Relaxed structures: MgCd3S4

In MgCd3S4, a fraction x of the S atoms was replaced by Se. Every composition used one cell of 8 atoms with 4 of these sites, and the atoms and the lattice relaxed.

MgCd3S4 (P-43m), relaxed in r2SCAN+D3(BJ)-ATM (our DFT code):
{"group": "P-43m", "cell": {"a": 5.799}, "sites": [["Cd", "3c", 0, 0.5, 0.5], ["Mg", "1a", 0, 0, 0], ["S", "4e", 0.2434, 0.2434, 0.2434]]}

MgCd3S4 (P-43m), relaxed in WC (SIESTA):
{"group": "P-43m", "cell": {"a": 5.804}, "sites": [["Cd", "3c", 0, 0.5, 0.5], ["Mg", "1a", 0, 0, 0], ["S", "4e", 0.2452, 0.2452, 0.2452]]}

MgCd3SeS3 (R3m), relaxed in r2SCAN+D3(BJ)-ATM (our DFT code):
{"group": "R3m", "cell": {"a": 8.286, "c": 10.172}, "sites": [["Cd", "9b", 0.1702, 0.3404, 0.3359], ["Mg", "3a", 0, 0, 0.9924], ["S", "9b", 0.1707, 0.3415, 0.5856], ["Se", "3a", 0, 0, 0.243]]}

MgCd3SeS3 (R3m), relaxed in WC (SIESTA):
{"group": "R3m", "cell": {"a": 8.299, "c": 10.177}, "sites": [["Cd", "9b", 0.1702, 0.3403, 0.3362], ["Mg", "3a", 0, 0, 0.9914], ["S", "9b", 0.1693, 0.3386, 0.5854], ["Se", "3a", 0, 0, 0.2438]]}

MgCd3Se2S2 (Cmm2), relaxed in LDA (our DFT code):
{"group": "Cmm2", "cell": {"a": 8.262, "b": 8.264, "c": 5.841}, "sites": [["Cd", "2b", 0, 0.5, 0.9916], ["Cd", "4c", 0.25, 0.25, 0.5123], ["Mg", "2a", 0, 0, 0.9827], ["S", "4d", 0.2467, 0, 0.7548], ["Se", "4e", 0, 0.244, 0.2457]]}

MgCd3Se2S2 (Cmm2), relaxed in r2SCAN+D3(BJ)-ATM (our DFT code):
{"group": "Cmm2", "cell": {"a": 8.377, "b": 8.396, "c": 5.925}, "sites": [["Cd", "2b", 0, 0.5, 0.991], ["Cd", "4c", 0.25, 0.25, 0.5122], ["Mg", "2a", 0, 0, 0.9843], ["S", "4d", 0.2445, 0, 0.7561], ["Se", "4e", 0, 0.2432, 0.244]]}

MgCd3Se2S2 (Cmm2), relaxed in WC (SIESTA):
{"group": "Cmm2", "cell": {"a": 8.395, "b": 8.399, "c": 5.935}, "sites": [["Cd", "2b", 0, 0.5, 0.9914], ["Cd", "4c", 0.25, 0.25, 0.5127], ["Mg", "2a", 0, 0, 0.9827], ["S", "4d", 0.2469, 0, 0.7545], ["Se", "4e", 0, 0.2441, 0.2457]]}

MgCd3Se3S (R3m), relaxed in r2SCAN (our DFT code):
{"group": "R3m", "cell": {"a": 8.515, "c": 10.418}, "sites": [["Cd", "9b", 0.007, 0.5035, 0.9975], ["Mg", "3a", 0, 0, 0.008], ["S", "3a", 0, 0, 0.2449], ["Se", "9b", 0.1707, 0.3414, 0.5849]]}

MgCd3Se3S (R3m), relaxed in PBEsol (VASP):
{"group": "R3m", "cell": {"a": 8.461, "c": 10.366}, "sites": [["Cd", "9b", 0.17, 0.3401, 0.3361], ["Mg", "3a", 0, 0, 0.9909], ["S", "3a", 0, 0, 0.7536], ["Se", "9b", 0.0075, 0.5037, 0.7491]]}

MgCd3Se3S (R3m), relaxed in LDA (our DFT code):
{"group": "R3m", "cell": {"a": 8.352, "c": 10.236}, "sites": [["Cd", "9b", 0.1701, 0.3401, 0.3361], ["Mg", "3a", 0, 0, 0.991], ["S", "3a", 0, 0, 0.7529], ["Se", "9b", 0.0068, 0.5034, 0.7493]]}

MgCd3Se3S (R3m), relaxed in r2SCAN+D3(BJ)-ATM (our DFT code):
{"group": "R3m", "cell": {"a": 8.48, "c": 10.375}, "sites": [["Cd", "9b", 0.007, 0.5035, 0.9974], ["Mg", "3a", 0, 0, 0.0081], ["S", "3a", 0, 0, 0.2449], ["Se", "9b", 0.1708, 0.3416, 0.5849]]}

MgCd3Se3S (R3m), relaxed in WC (SIESTA):
{"group": "R3m", "cell": {"a": 8.489, "c": 10.401}, "sites": [["Cd", "9b", 0.1701, 0.3403, 0.3362], ["Mg", "3a", 0, 0, 0.991], ["S", "3a", 0, 0, 0.7527], ["Se", "9b", 0.0068, 0.5034, 0.7493]]}

MgCd3Se4 (P-43m), relaxed in WC (SIESTA):
{"group": "P-43m", "cell": {"a": 6.071}, "sites": [["Cd", "3c", 0, 0.5, 0.5], ["Mg", "1a", 0, 0, 0], ["Se", "4e", 0.2461, 0.2461, 0.2461]]}
